Relaxed structures: Cu5ZnS4Te2

The amount of P in Cu5ZnS4Te2 was varied, by putting it in place of one S atom (site 3 of 4) in cells of 36 and 12 atoms. In each cell the atoms and the lattice relaxed.

P substituting for S (site 3 of 4) in Cu5ZnS4Te2 (P3m1), 8.33% P, relaxed in PBE+D3(BJ) (VASP) (doubtful):
{"group": "P31m", "cell": {"a": 6.54, "c": 18.717}, "sites": [["Cu", "3c", 0, 0.2878, 0.7133], ["Cu", "3c", 0, 0.3293, 0.1082], ["Cu", "3c", 0, 0.6316, 0.6462], ["Cu", "3c", 0, 0.666, 0.9253], ["Cu", "3c", 0, 0.6661, 0.2165], ["P", "1a", 0, 0, 0.9514], ["S", "1a", 0, 0, 0.064], ["S", "1a", 0, 0, 0.4075], ["S", "2b", "1/3", "2/3", 0.0706], ["S", "2b", "1/3", "2/3", 0.3971], ["S", "2b", "1/3", "2/3", 0.9585], ["S", "3c", 0, 0.3323, 0.2321], ["Te", "1a", 0, 0, 0.5972], ["Te", "2b", "1/3", "2/3", 0.5698], ["Te", "3c", 0, 0.6253, 0.7878], ["Zn", "3c", 0, 0.3264, 0.3665]]}

P substituting for S (site 3 of 4) in Cu5ZnS4Te2 (P3m1), 25% P, relaxed in PBE+D3(BJ) (VASP) (doubtful):
12
Lattice="3.7837 0 0 -1.8918 -3.2768 0 0 0 -18.6439" pbc="T T T"
P 1.892 -1.092 -17.842
Cu 0 -2.185 -17.236
Te 0 -2.185 -14.641
Cu 0 0 -13.253
Cu 0 -2.185 -12.014
Te 1.892 -1.092 -10.767
S 1.892 -1.092 -7.508
Zn 0 0 -6.854
S 0 0 -4.364
Cu 0 -2.185 -4.053
Cu 0 0 -2.055
S 1.892 -1.092 -1.277
